Relaxed structures from a DFT study of K on Y's site in Y2O3 (Ia-3)

They can include metastable forms and reference structures, such as a clean host or a free molecule. Learned potentials proposed many of the starting structures, and made any amorphous part.

A periodic cell (KO48Y31, charge +3, atomic moments summing to 2.6 μB), relaxed in r2SCAN:
80
Lattice="0 0 -10.6087 0 10.6087 0 10.6087 0 0" pbc="T T T"
O 3.999 1.568 -9.827
O 6.801 3.957 -9.588
O 1.485 6.659 -9.555
O 9.107 9.223 -9.58
O 9.584 1.479 -9.264
O 1.037 3.823 -9.287
O 4.243 9.115 -9.271
O 6.311 6.858 -9.243
O 1.189 9.473 -9.225
O 6.727 1.048 -9.116
O 3.925 4.264 -9.134
O 9.194 6.329 -9.149
Y 5.354 2.665 -8.336
Y 10.553 7.861 -8.265
K 2.715 0.358 -8.149
Y 8.319 0.002 -7.972
Y 2.308 5.272 -7.983
Y 7.56 5.348 -7.991
Y 10.427 2.848 -7.741
Y 5.298 7.991 -7.687
O 9.174 4.324 -6.835
O 3.887 6.459 -6.82
O 6.607 9.604 -6.806
O 6.351 3.841 -6.707
O 1.014 6.693 -6.68
O 9.554 9.108 -6.66
O 4.311 1.7 -6.601
O 9.311 1.393 -6.383
O 1.434 3.715 -6.433
O 6.751 6.718 -6.39
O 3.555 9.432 -6.112
O 2.5 10.312 -5.788
Y 5.371 0.143 -5.286
Y 7.956 3.008 -5.322
Y 5.302 5.34 -5.326
Y 10.575 5.263 -5.289
Y 2.563 7.492 -5.269
Y 7.894 8.285 -5.312
Y 2.756 2.39 -5.183
Y 10.508 10.52 -5.18
O 6.857 1.407 -4.287
O 3.811 3.991 -4.255
O 9.088 6.661 -4.287
O 1.464 9.158 -4.171
O 1.06 1.457 -4.011
O 9.543 3.789 -3.959
O 4.233 6.821 -3.954
O 6.315 9.166 -3.956
O 6.689 4.285 -3.873
O 1.339 6.314 -3.825
O 9.21 9.537 -3.798
O 3.997 1.125 -3.725
Y 5.354 2.714 -2.952
Y 10.553 7.891 -2.971
Y 7.591 0.011 -2.654
Y 8.273 5.292 -2.664
Y 2.367 0.021 -2.632
Y 2.999 5.345 -2.639
Y 10.602 2.664 -2.358
Y 5.293 7.978 -2.334
O 9.225 1.061 -1.554
O 1.36 4.282 -1.553
O 6.669 6.354 -1.512
O 3.933 9.569 -1.493
O 6.384 1.507 -1.396
O 4.263 3.877 -1.407
O 9.541 6.789 -1.391
O 1.032 9.107 -1.414
O 1.486 1.383 -1.067
O 9.128 3.922 -1.077
O 3.807 6.705 -1.052
O 6.819 9.228 -1.071
Y 10.537 0.016 -0.107
Y 2.627 3.056 -0.099
Y 7.956 2.335 -0.026
Y 5.293 5.329 -0.028
Y 10.6 5.315 -0.044
Y 7.943 7.611 -0.036
Y 2.641 8.288 -0.018
Y 5.354 10.598 -0.02

A periodic cell (KO48Y31), relaxed in r2SCAN:
80
Lattice="0 0 -10.6087 0 10.6087 0 10.6087 0 0" pbc="T T T"
Y 0.025 5.289 -10.584
Y 7.933 7.633 -10.576
Y 2.964 8.056 -10.511
O 1.324 9.371 -9.705
O 3.794 1.374 -9.586
O 6.783 3.917 -9.579
O 1.556 6.619 -9.512
O 8.912 9.143 -9.359
O 1.052 3.777 -9.212
O 6.297 6.772 -9.232
O 4.305 9.124 -9.16
O 6.608 1.014 -9.132
O 9.261 1.768 -9.058
O 3.95 4.277 -9.12
O 9.237 6.322 -9.092
Y 10.546 7.947 -8.376
Y 5.307 2.647 -8.327
Y 3.045 0.043 -7.985
Y 7.61 5.269 -7.962
Y 8.268 0.053 -7.941
Y 2.322 5.272 -7.933
Y 10.562 2.654 -7.598
Y 5.341 7.941 -7.57
O 1.357 0.937 -6.891
O 9.216 4.279 -6.77
O 3.933 6.355 -6.784
O 6.682 9.569 -6.771
O 4.23 1.45 -6.735
O 6.347 3.783 -6.686
O 1.046 6.836 -6.693
O 9.634 9.108 -6.655
O 3.764 9.241 -6.351
O 1.485 3.915 -6.323
O 6.834 6.668 -6.34
O 9.15 1.363 -6.225
Y 2.638 2.29 -5.333
Y 7.976 2.999 -5.27
Y 0.003 5.327 -5.332
Y 5.316 5.29 -5.318
Y 2.64 7.622 -5.284
Y 7.99 8.316 -5.324
Y 0.011 10.591 -5.262
Y 5.298 10.59 -5.314
O 6.742 1.383 -4.309
O 3.811 3.899 -4.311
O 9.155 6.724 -4.228
O 1.069 1.5 -3.992
O 4.266 6.783 -3.962
O 6.346 9.102 -3.975
O 1.503 9.199 -4.03
O 9.586 3.88 -3.944
O 3.918 1.022 -3.828
O 6.689 4.27 -3.796
O 1.368 6.348 -3.813
O 9.24 9.533 -3.773
Y 5.292 2.647 -3.025
Y 10.558 7.897 -2.979
Y 7.59 0.04 -2.692
Y 3.006 5.271 -2.694
Y 2.4 0.061 -2.592
Y 8.321 5.308 -2.635
Y 0.034 2.699 -2.367
Y 5.362 7.927 -2.367
O 9.041 1.355 -1.812
O 1.391 4.354 -1.481
O 6.713 6.343 -1.502
O 3.946 9.455 -1.486
O 6.245 1.47 -1.401
O 4.269 3.795 -1.413
O 9.589 6.843 -1.337
O 1.644 1.532 -1.242
O 3.91 6.582 -1.132
O 6.816 9.232 -1.077
O 9.123 4.007 -1.018
O 1.182 9.053 -0.613
K 10.354 0.271 -0.053
Y 7.923 2.355 -0.061
Y 2.65 3.014 -0.025
Y 5.351 5.239 -0.042
Y 5.321 10.606 -0.021

A periodic cell (KO96Y63, charge -2), relaxed in r2SCAN:
160
Lattice="-10.6087 -10.6087 0 -10.6087 0 -10.6087 0 -10.6087 -10.6087" pbc="T T T"
O -12.29 -12.114 -19.967
O -14.885 -14.438 -19.831
O -17.273 -16.942 -19.71
Y -13.604 -15.919 -18.566
Y -12.928 -10.579 -18.569
Y -15.892 -13.253 -18.217
Y -10.633 -7.953 -18.219
O -17.278 -14.868 -17.403
O -14.537 -11.643 -17.38
O -9.222 -9.552 -17.404
O -16.943 -19.71 -17.273
O -14.868 -17.403 -17.278
O -11.628 -12.099 -17.23
O -19.71 -17.272 -16.943
O -14.406 -14.529 -16.949
O -12.083 -9.225 -16.877
Y -13.253 -18.217 -15.891
Y -15.902 -15.901 -15.902
Y -18.566 -13.604 -15.919
Y -13.249 -12.9 -15.907
Y -10.598 -10.604 -15.916
Y -7.957 -8.295 -15.917
O -14.439 -19.831 -14.885
O -17.403 -17.278 -14.868
O -12.094 -14.524 -14.864
O -9.098 -11.989 -14.861
O -14.428 -9.225 -14.863
O -11.644 -17.38 -14.537
O -16.949 -14.405 -14.529
O -14.865 -12.094 -14.524
O -9.552 -9.107 -14.526
O -11.654 -6.798 -14.531
O -14.53 -16.949 -14.405
O -19.832 -14.885 -14.438
O -9.226 -14.863 -14.428
O -11.977 -11.643 -14.394
O -6.687 -9.563 -14.419
Y -15.919 -18.566 -13.604
Y -10.605 -13.257 -13.603
Y -18.218 -15.891 -13.253
Y -13.604 -10.604 -13.257
Y -8.297 -10.608 -13.261
Y -2.998 -10.584 -13.263
Y -12.922 -5.299 -13.26
Y -12.901 -15.906 -13.249
Y -10.579 -18.569 -12.928
Y -5.3 -13.26 -12.922
Y -15.907 -13.249 -12.9
Y -10.609 -7.956 -12.92
O -12.115 -19.966 -12.289
O -9.226 -16.877 -12.082
O -14.524 -14.864 -12.094
O -19.968 -12.288 -12.114
O -6.691 -11.665 -12.11
O -17.231 -11.627 -12.099
O -11.984 -9.564 -12.098
O -9.228 -6.356 -12.118
O -11.643 -14.394 -11.977
O -9.564 -12.098 -11.984
O -14.861 -9.098 -11.989
O -4.34 -9.134 -11.991
O -6.354 -6.788 -11.991
O -11.665 -3.812 -11.995
O -6.798 -14.53 -11.654
O -3.813 -11.995 -11.665
O -9.119 -9.233 -11.653
O -12.11 -6.691 -11.665
O -12.099 -17.23 -11.627
O -17.381 -14.536 -11.643
O -14.395 -11.977 -11.643
Y -7.954 -18.219 -10.633
Y -10.605 -15.915 -10.598
Y -13.257 -13.603 -10.604
Y -18.57 -12.927 -10.579
Y -7.956 -12.92 -10.609
Y -15.916 -10.597 -10.604
Y -10.609 -10.608 -10.608
Y -5.301 -10.619 -10.613
Y -13.261 -8.296 -10.608
Y -2.648 -8.289 -10.638
Y -7.96 -7.613 -10.613
Y -10.613 -5.301 -10.619
Y -5.305 -5.304 -10.608
Y -13.263 -2.997 -10.584
O -9.107 -14.525 -9.552
O -12.099 -11.984 -9.564
O -17.405 -9.221 -9.552
O -6.823 -9.24 -9.574
O -14.42 -6.686 -9.563
O -3.837 -6.68 -9.574
O -9.118 -3.986 -9.589
O -9.553 -17.404 -9.222
O -14.864 -14.428 -9.225
O -16.878 -12.082 -9.226
O -6.356 -12.118 -9.228
O -11.653 -9.118 -9.233
O -9.574 -6.822 -9.24
O -11.99 -14.861 -9.098
O -9.233 -11.653 -9.118
O -14.526 -9.552 -9.107
O -3.987 -9.589 -9.118
O -1.25 -8.927 -9.103
O -6.693 -6.352 -9.123
O -11.991 -4.339 -9.135
O -9.103 -1.249 -8.928
Y -10.608 -13.261 -8.296
Y -15.918 -7.957 -8.295
Y -5.311 -7.968 -8.317
Y -10.638 -2.647 -8.29
Y -8.296 -15.917 -7.957
Y -18.22 -10.632 -7.954
Y -12.921 -10.609 -7.956
Y -7.614 -10.612 -7.96
Y -8.317 -5.31 -7.968
Y -3 -5.325 -7.964
Y -10.613 -7.96 -7.614
Y -5.299 -2.651 -7.613
O -14.531 -11.654 -6.798
O -9.24 -9.574 -6.823
O -11.992 -6.353 -6.789
O -1.386 -6.332 -6.779
O -6.688 -4.268 -6.811
O -9.563 -14.419 -6.686
O -11.665 -12.11 -6.691
O -6.353 -9.123 -6.693
O -4.268 -6.811 -6.687
O -9.574 -3.837 -6.68
O -6.789 -11.991 -6.354
O -12.119 -9.227 -6.356
O -9.123 -6.693 -6.352
O -3.814 -3.939 -6.349
O -6.779 -1.385 -6.332
Y -13.261 -12.921 -5.3
Y -10.62 -10.612 -5.301
Y -5.304 -10.608 -5.304
Y -7.968 -8.316 -5.31
Y -2.651 -7.612 -5.298
Y -10.609 -5.304 -5.304
Y -5.316 -5.315 -5.315
Y 0 -5.304 -5.304
Y -7.964 -2.999 -5.325
Y -5.304 0.001 -5.304
O -9.135 -11.991 -4.34
O -6.812 -6.687 -4.268
O -1.507 -3.944 -4.274
O -9.59 -9.118 -3.987
O -6.349 -3.814 -3.939
O -4.275 -1.506 -3.944
O -11.995 -11.664 -3.813
O -6.68 -9.573 -3.837
O -3.939 -6.349 -3.814
Y -10.585 -13.263 -2.998
Y -5.325 -7.964 -2.999
Y -7.613 -5.298 -2.651
Y -8.29 -10.637 -2.647
O -3.944 -4.274 -1.507
O -6.332 -6.778 -1.386
O -8.928 -9.102 -1.25
Y -5.304 -5.304 0
K 0 0.002 0

A periodic cell (KO96Y63, charge -1, atomic moments summing to 0.8 μB), relaxed in r2SCAN:
160
Lattice="-10.6087 -10.6087 0 -10.6087 0 -10.6087 0 -10.6087 -10.6087" pbc="T T T"
O -12.274 -12.113 -19.969
O -14.883 -14.436 -19.834
O -17.277 -16.947 -19.715
Y -13.612 -15.92 -18.562
Y -12.941 -10.585 -18.552
Y -15.902 -13.257 -18.22
Y -10.622 -7.946 -18.21
O -17.282 -14.87 -17.407
O -14.54 -11.649 -17.382
O -9.226 -9.557 -17.409
O -16.947 -19.716 -17.278
O -14.87 -17.407 -17.282
O -11.634 -12.102 -17.239
O -19.716 -17.278 -16.947
O -14.413 -14.531 -16.948
O -12.089 -9.224 -16.895
Y -13.258 -18.221 -15.902
Y -15.91 -15.91 -15.909
Y -18.562 -13.611 -15.92
Y -13.253 -12.907 -15.904
Y -10.602 -10.607 -15.908
Y -7.954 -8.293 -15.915
O -14.436 -19.833 -14.883
O -17.407 -17.282 -14.87
O -12.096 -14.526 -14.864
O -9.102 -11.986 -14.863
O -14.427 -9.224 -14.868
O -11.65 -17.382 -14.541
O -16.948 -14.413 -14.531
O -14.864 -12.096 -14.526
O -9.555 -9.11 -14.53
O -11.653 -6.796 -14.53
O -14.531 -16.949 -14.413
O -19.834 -14.883 -14.436
O -9.225 -14.869 -14.426
O -11.979 -11.647 -14.396
O -6.687 -9.564 -14.421
Y -15.92 -18.562 -13.611
Y -10.6 -13.261 -13.605
Y -18.22 -15.901 -13.257
Y -12.907 -15.903 -13.252
Y -13.605 -10.599 -13.261
Y -8.296 -10.608 -13.259
Y -3.008 -10.596 -13.272
Y -12.924 -5.302 -13.263
Y -10.589 -18.552 -12.942
Y -15.905 -13.252 -12.906
Y -5.303 -13.263 -12.924
Y -10.61 -7.958 -12.921
O -12.11 -19.973 -12.272
O -9.223 -16.897 -12.088
O -14.526 -14.864 -12.097
O -19.971 -12.272 -12.11
O -6.687 -11.663 -12.107
O -17.239 -11.634 -12.101
O -11.985 -9.564 -12.099
O -9.231 -6.354 -12.115
O -11.647 -14.396 -11.979
O -9.565 -12.099 -11.985
O -14.862 -9.101 -11.986
O -4.323 -9.13 -11.994
O -6.349 -6.791 -11.993
O -11.659 -3.808 -11.991
O -6.796 -14.531 -11.653
O -3.808 -11.992 -11.659
O -9.118 -9.233 -11.653
O -12.107 -6.687 -11.662
O -12.103 -17.238 -11.635
O -17.383 -14.54 -11.649
O -14.396 -11.979 -11.647
Y -7.945 -18.208 -10.62
Y -10.608 -15.909 -10.603
Y -13.261 -13.605 -10.599
Y -18.551 -12.94 -10.583
Y -7.959 -12.921 -10.61
Y -15.908 -10.602 -10.608
Y -10.609 -10.609 -10.608
Y -5.309 -10.615 -10.61
Y -13.258 -8.296 -10.608
Y -2.666 -8.277 -10.631
Y -7.956 -7.613 -10.618
Y -10.609 -5.309 -10.615
Y -5.304 -5.304 -10.609
Y -13.272 -3.009 -10.596
K -10.612 -0.006 -10.605
O -9.11 -14.531 -9.555
O -12.099 -11.985 -9.564
O -17.41 -9.226 -9.558
O -6.821 -9.239 -9.57
O -14.421 -6.686 -9.564
O -3.835 -6.677 -9.568
O -9.115 -3.979 -9.582
O -9.558 -17.409 -9.226
O -14.868 -14.427 -9.225
O -16.893 -12.086 -9.223
O -6.355 -12.116 -9.231
O -11.653 -9.118 -9.232
O -9.57 -6.822 -9.238
O -11.986 -14.863 -9.102
O -9.232 -11.653 -9.118
O -14.53 -9.554 -9.11
O -3.978 -9.584 -9.115
O -1.246 -8.946 -9.106
O -6.691 -6.353 -9.12
O -11.994 -4.321 -9.129
O -9.106 -1.247 -8.943
Y -10.608 -13.259 -8.296
Y -15.915 -7.954 -8.293
Y -5.313 -7.965 -8.311
Y -10.629 -2.665 -8.276
Y -8.293 -15.915 -7.954
Y -12.921 -10.609 -7.958
Y -7.613 -10.617 -7.956
Y -8.31 -5.314 -7.965
Y -2.997 -5.316 -7.96
Y -18.21 -10.623 -7.946
Y -10.618 -7.956 -7.612
Y -5.297 -2.655 -7.607
O -14.53 -11.653 -6.796
O -9.238 -9.57 -6.821
O -11.993 -6.348 -6.791
O -1.384 -6.335 -6.781
O -6.686 -4.268 -6.804
O -9.564 -14.421 -6.687
O -11.662 -12.107 -6.686
O -6.353 -9.121 -6.691
O -4.269 -6.805 -6.687
O -9.567 -3.835 -6.676
O -12.115 -9.231 -6.354
O -9.121 -6.691 -6.353
O -6.79 -11.993 -6.349
O -3.81 -3.935 -6.348
O -6.781 -1.384 -6.334
Y -13.263 -12.924 -5.302
Y -10.615 -10.61 -5.308
Y -5.304 -10.608 -5.304
Y -7.964 -8.31 -5.313
Y -2.655 -7.606 -5.297
Y -10.609 -5.304 -5.304
Y -5.307 -5.307 -5.308
Y 0 -5.304 -5.304
Y -7.959 -2.997 -5.315
Y -5.304 0 -5.304
O -9.129 -11.994 -4.322
O -6.804 -6.686 -4.269
O -1.502 -3.939 -4.27
O -9.582 -9.115 -3.977
O -6.348 -3.81 -3.935
O -4.271 -1.502 -3.94
O -11.991 -11.66 -3.808
O -6.677 -9.568 -3.835
O -3.935 -6.347 -3.81
Y -10.595 -13.271 -3.007
Y -5.315 -7.96 -2.997
Y -8.276 -10.633 -2.665
Y -7.606 -5.297 -2.655
O -3.94 -4.27 -1.502
O -6.335 -6.782 -1.383
O -8.947 -9.108 -1.244
Y -5.304 -5.304 0

A periodic cell (KO48Y31), relaxed in HSE06:
80
Lattice="0 0 -10.6087 0 10.6087 0 10.6087 0 0" pbc="T T T"
Y 0.006 5.261 -10.59
Y 5.346 5.295 -10.599
Y 7.972 7.638 -10.566
Y 7.89 2.366 -10.499
Y 2.846 8.185 -10.369
K 0.284 0.291 -10.238
O 1.502 6.593 -9.588
O 3.786 1.366 -9.547
O 6.783 3.914 -9.536
O 8.99 9.144 -9.397
O 1.054 3.769 -9.215
O 6.355 6.77 -9.207
O 4.404 9.104 -9.2
O 6.592 1.024 -9.121
O 3.957 4.278 -9.086
O 9.221 6.273 -9.135
O 9.29 1.739 -9.043
O 1.603 9.27 -8.929
Y 5.276 2.641 -8.268
Y 10.585 7.941 -8.298
Y 8.281 0.008 -7.958
Y 2.299 5.278 -7.933
Y 7.62 5.28 -7.934
Y 3.027 10.578 -7.909
Y 10.575 2.675 -7.563
Y 5.344 7.927 -7.562
O 1.381 1.032 -6.847
O 3.922 6.337 -6.78
O 6.68 9.557 -6.77
O 4.278 1.477 -6.665
O 6.352 3.785 -6.661
O 9.224 4.285 -6.734
O 1.041 6.768 -6.669
O 9.585 9.111 -6.681
O 9.133 1.376 -6.27
O 1.501 3.934 -6.32
O 6.79 6.64 -6.344
O 3.837 9.21 -6.311
Y 7.943 8.287 -5.364
Y 2.674 2.32 -5.34
Y 7.975 2.989 -5.274
Y 0.016 5.309 -5.278
Y 5.304 5.282 -5.293
Y 2.637 7.602 -5.289
Y 5.313 10.6 -5.295
Y 10.597 10.604 -5.321
O 6.799 1.358 -4.242
O 3.826 3.912 -4.242
O 9.107 6.685 -4.238
O 1.472 9.196 -4.213
O 1.08 1.535 -4.033
O 9.109 9.514 -3.983
O 9.594 3.823 -3.909
O 4.259 6.777 -3.913
O 6.311 9.092 -3.914
O 3.948 1.039 -3.814
O 6.701 4.251 -3.794
O 1.368 6.374 -3.782
Y 10.468 8.006 -3.069
Y 5.327 2.644 -2.989
Y 2.295 0.096 -2.708
Y 7.595 10.517 -2.711
Y 3.011 5.314 -2.646
Y 8.324 5.273 -2.634
Y 0.149 2.674 -2.356
Y 5.28 7.925 -2.288
O 9.668 0.603 -1.877
O 0.024 10.08 -1.937
O 1.4 4.334 -1.485
O 6.705 6.338 -1.493
O 6.469 1.455 -1.396
O 4.329 3.823 -1.374
O 9.612 6.816 -1.371
O 3.705 9.473 -1.412
O 1.788 1.599 -1.286
O 9.151 3.784 -1.082
O 6.724 9.213 -1.066
O 3.857 6.644 -1.005
Y 5.289 0.023 -0.006
Y 2.703 3.044 -0.003

A periodic cell (KO48Y31, charge -1, net moment 1 μB), relaxed in HSE06:
80
Lattice="0 0 -10.6087 0 10.6087 0 10.6087 0 0" pbc="T T T"
K 0.002 0 -10.603
Y 5.307 0 -10.603
Y 0.003 5.304 -10.603
Y 5.306 5.305 -10.602
Y 7.948 7.596 -10.584
Y 2.671 8.268 -10.584
O 3.785 1.374 -9.559
O 6.771 3.929 -9.561
O 1.496 6.636 -9.566
O 8.951 9.104 -9.346
O 1.046 3.785 -9.228
O 6.342 6.775 -9.212
O 4.315 9.12 -9.215
O 6.636 1.037 -9.109
O 9.357 1.66 -9.098
O 3.931 4.264 -9.108
O 9.223 6.296 -9.114
O 1.506 9.354 -8.943
Y 5.294 2.644 -8.303
Y 10.591 7.938 -8.26
Y 2.302 5.292 -7.959
Y 7.603 5.286 -7.95
Y 8.269 0.027 -7.932
Y 3.014 10.589 -7.94
Y 10.589 2.661 -7.592
Y 5.325 7.957 -7.595
O 1.377 1.044 -6.818
O 9.22 4.27 -6.768
O 3.931 6.341 -6.796
O 6.683 9.568 -6.763
O 4.266 1.494 -6.674
O 6.343 3.806 -6.674
O 1.044 6.769 -6.674
O 9.573 9.116 -6.631
O 9.122 1.388 -6.286
O 1.496 3.928 -6.339
O 6.804 6.681 -6.335
O 3.837 9.218 -6.333
Y 0.002 0 -5.298
Y 5.306 0 -5.298
Y 2.646 2.3 -5.311
Y 7.959 3.009 -5.28
Y 0.002 5.304 -5.298
Y 5.307 5.304 -5.298
Y 2.654 7.601 -5.316
Y 7.967 8.309 -5.286
O 6.776 1.39 -4.263
O 3.808 3.929 -4.261
O 9.117 6.681 -4.257
O 1.49 9.221 -4.311
O 1.04 1.493 -3.965
O 9.569 3.84 -3.922
O 4.271 6.802 -3.922
O 6.347 9.114 -3.923
O 3.93 1.041 -3.833
O 6.682 4.267 -3.799
O 1.392 6.338 -3.828
O 9.236 9.565 -3.778
Y 5.288 2.651 -3.002
Y 0.024 7.947 -3.004
Y 7.598 0.019 -2.657
Y 2.344 10.582 -2.665
Y 3.01 5.323 -2.645
Y 8.312 5.317 -2.639
Y 0.022 2.671 -2.337
Y 5.319 7.965 -2.293
O 9.106 1.255 -1.654
O 1.39 4.312 -1.483
O 6.682 6.344 -1.488
O 1.256 8.949 -1.498
O 3.976 9.572 -1.487
O 6.298 1.49 -1.381
O 4.271 3.834 -1.384
O 9.567 6.824 -1.368
O 1.662 1.504 -1.25
O 9.117 3.973 -1.031
O 3.842 6.68 -1.036
O 6.828 9.235 -1.037
Y 7.942 2.341 -0.012
Y 2.665 3.013 -0.012

A periodic cell (KO48Y31, charge -2), relaxed in HSE06:
80
Lattice="0 0 -10.6087 0 10.6087 0 10.6087 0 0" pbc="T T T"
Y 5.306 0.002 -10.602
Y 0.002 5.305 -10.604
Y 5.306 5.304 -10.604
Y 7.96 7.611 -10.568
Y 2.646 8.286 -10.575
K 0.001 10.606 -10.604
O 3.79 1.376 -9.552
O 6.771 3.924 -9.565
O 1.496 6.629 -9.566
O 8.928 9.101 -9.345
O 1.052 3.79 -9.227
O 6.341 6.767 -9.209
O 4.331 9.118 -9.217
O 6.633 1.036 -9.109
O 9.354 1.681 -9.096
O 3.933 4.265 -9.109
O 9.224 6.277 -9.113
O 1.509 9.352 -8.921
Y 5.293 2.638 -8.308
Y 10.581 7.963 -8.28
Y 8.288 0.029 -7.956
Y 2.298 5.29 -7.963
Y 7.607 5.278 -7.957
Y 2.999 10.574 -7.951
Y 10.576 2.651 -7.606
Y 5.333 7.964 -7.599
O 1.378 1.05 -6.813
O 9.218 4.27 -6.761
O 3.934 6.341 -6.8
O 6.687 9.571 -6.762
O 4.267 1.494 -6.673
O 6.343 3.803 -6.67
O 1.039 6.769 -6.679
O 9.576 9.116 -6.623
O 9.121 1.387 -6.272
O 1.495 3.93 -6.337
O 6.807 6.677 -6.335
O 3.843 9.215 -6.333
Y 0.002 0.001 -5.297
Y 5.306 0 -5.299
Y 2.64 2.295 -5.312
Y 7.966 3.004 -5.272
Y 0.002 5.305 -5.298
Y 5.306 5.304 -5.298
Y 2.647 7.604 -5.325
Y 7.972 8.313 -5.285
O 6.769 1.393 -4.264
O 3.805 3.931 -4.26
O 9.118 6.679 -4.258
O 1.492 9.222 -4.325
O 1.039 1.494 -3.972
O 9.574 3.841 -3.918
O 4.27 6.806 -3.926
O 6.346 9.115 -3.924
O 3.926 1.038 -3.834
O 6.679 4.268 -3.797
O 1.396 6.338 -3.835
O 9.236 9.558 -3.783
Y 5.281 2.645 -2.997
Y 0.038 7.957 -2.99
Y 7.614 0.034 -2.647
Y 3.007 5.332 -2.637
Y 8.316 5.317 -2.631
Y 2.325 10.58 -2.639
Y 0.03 2.646 -2.317
Y 5.319 7.97 -2.289
O 9.103 1.257 -1.675
O 1.389 4.33 -1.484
O 6.681 6.344 -1.487
O 1.259 8.928 -1.502
O 3.982 9.573 -1.486
O 6.281 1.489 -1.38
O 4.272 3.841 -1.388
O 9.561 6.82 -1.37
O 1.683 1.507 -1.25
O 9.117 3.979 -1.029
O 3.843 6.686 -1.029
O 6.821 9.233 -1.043
Y 7.965 2.324 -0.022
Y 2.654 2.997 -0.029

A periodic cell (KO48Y31, charge -1, net moment 1 μB), relaxed in HSE06:
80
Lattice="0 0 -10.6087 0 10.6087 0 10.6087 0 0" pbc="T T T"
K 0.013 0.011 -10.584
Y 0.002 5.293 -10.585
Y 5.298 5.314 -10.597
Y 7.962 7.602 -10.569
Y 2.642 8.28 -10.578
Y 5.304 10.6 -10.592
Y 7.905 2.361 -10.513
O 3.795 1.376 -9.563
O 1.479 6.62 -9.577
O 6.767 3.934 -9.544
O 8.928 9.105 -9.35
O 1.05 3.781 -9.229
O 6.343 6.769 -9.209
O 4.329 9.122 -9.223
O 6.62 1.048 -9.092
O 9.345 1.669 -9.093
O 3.929 4.261 -9.111
O 9.219 6.267 -9.119
O 1.501 9.349 -8.933
Y 5.27 2.646 -8.279
Y 10.577 7.959 -8.281
Y 2.3 5.291 -7.962
Y 2.986 10.574 -7.959
Y 8.28 0.015 -7.937
Y 7.605 5.293 -7.938
Y 10.578 2.648 -7.6
Y 5.326 7.962 -7.602
O 1.375 1.046 -6.807
O 9.214 4.268 -6.765
O 3.932 6.342 -6.801
O 6.679 9.565 -6.758
O 4.255 1.489 -6.676
O 6.343 3.806 -6.668
O 1.043 6.773 -6.686
O 9.57 9.111 -6.61
O 9.122 1.381 -6.272
O 1.491 3.933 -6.341
O 6.808 6.685 -6.329
O 3.832 9.217 -6.344
Y 0.003 0.002 -5.294
Y 5.287 0.001 -5.318
Y 2.651 2.307 -5.322
Y 7.965 2.997 -5.282
Y -0.001 5.32 -5.315
Y 5.304 5.306 -5.304
Y 2.646 7.608 -5.325
Y 7.966 8.307 -5.288
O 6.76 1.382 -4.269
O 3.814 3.931 -4.253
O 9.112 6.688 -4.251
O 1.485 9.219 -4.315
O 1.056 1.501 -3.983
O 9.581 3.854 -3.937
O 4.271 6.806 -3.927
O 6.333 9.116 -3.925
O 3.934 1.044 -3.832
O 6.681 4.261 -3.806
O 1.394 6.335 -3.836
O 9.228 9.589 -3.727
Y 5.29 2.652 -2.997
Y 0.039 7.949 -2.978
Y 8.305 5.307 -2.652
Y 7.521 10.583 -2.7
Y 3.021 5.342 -2.649
Y 2.332 10.579 -2.649
Y 0.162 2.754 -2.391
Y 5.306 7.955 -2.285
O 9.147 1.303 -1.732
O 1.407 4.355 -1.483
O 6.681 6.334 -1.486
O 1.248 8.944 -1.494
O 3.982 9.58 -1.485
O 6.377 1.491 -1.379
O 4.282 3.832 -1.381
O 9.559 6.768 -1.37
O 1.662 1.522 -1.267
O 9.128 3.857 -1.082
O 6.816 9.225 -1.054
O 3.846 6.684 -1.032
Y 2.661 2.994 -0.019

A periodic cell (KO48Y31, charge +2, net moment 4 μB), relaxed in HSE06:
80
Lattice="0 0 -10.6087 0 10.6087 0 10.6087 0 0" pbc="T T T"
Y 5.301 0.012 -10.601
K 0.045 0.06 -10.572
Y 2.697 3.075 -10.595
Y 10.606 5.311 -10.579
Y 7.894 2.369 -10.522
Y 2.768 8.216 -10.472
O 3.729 1.37 -9.613
O 1.499 6.613 -9.55
O 6.778 3.94 -9.548
O 8.877 9.173 -9.366
O 1.038 3.789 -9.237
O 6.328 6.771 -9.233
O 4.343 9.139 -9.208
O 6.595 1.064 -9.097
O 9.347 1.636 -9.099
O 3.919 4.263 -9.13
O 9.216 6.404 -9.126
O 1.502 9.357 -8.992
Y 5.263 2.665 -8.286
Y 0.07 7.924 -8.24
Y 2.315 5.27 -7.94
Y 7.602 5.309 -7.943
Y 2.978 10.593 -7.943
Y 8.23 0.142 -7.846
Y 10.591 2.651 -7.602
Y 5.323 7.955 -7.596
O 1.365 1.034 -6.753
O 9.22 4.268 -6.804
O 3.928 6.34 -6.802
O 6.676 9.573 -6.769
O 4.243 1.501 -6.697
O 6.337 3.813 -6.691
O 1.056 6.779 -6.685
O 9.543 9.148 -6.702
O 1.488 3.922 -6.341
O 6.798 6.686 -6.347
O 3.811 9.222 -6.337
O 9.134 1.397 -6.24
Y 5.297 0.007 -5.346
Y 10.596 -0.001 -5.293
Y 2.676 2.329 -5.331
Y 7.935 3.021 -5.303
Y 5.303 5.302 -5.313
Y 10.602 5.304 -5.349
Y 2.672 7.584 -5.323
Y 7.932 8.301 -5.32
O 6.764 1.385 -4.29
O 3.821 3.924 -4.26
O 9.101 6.681 -4.287
O 1.481 9.19 -4.246
O 9.567 3.859 -3.952
O 1.105 1.497 -3.852
O 4.257 6.792 -3.925
O 6.317 9.109 -3.938
O 3.952 1.038 -3.849
O 6.684 4.264 -3.816
O 1.373 6.311 -3.845
O 9.224 9.562 -3.781
Y 10.565 7.868 -3.08
Y 5.311 2.666 -3.008
Y 2.451 10.536 -2.792
Y 3.015 5.317 -2.665
Y 8.277 5.313 -2.68
Y 7.517 10.57 -2.728
Y 0.029 2.836 -2.409
Y 5.298 7.926 -2.312
O 9.155 1.253 -1.739
O 1.387 4.298 -1.476
O 6.68 6.33 -1.501
O 1.251 8.889 -1.452
O 3.908 9.514 -1.482
O 6.393 1.482 -1.394
O 4.276 3.823 -1.386
O 9.563 6.807 -1.386
O 1.713 1.462 -1.348
O 9.107 3.898 -1.086
O 3.847 6.657 -1.037
O 6.813 9.225 -1.043
Y 5.306 5.292 -0.003
Y 7.883 7.538 -0.035
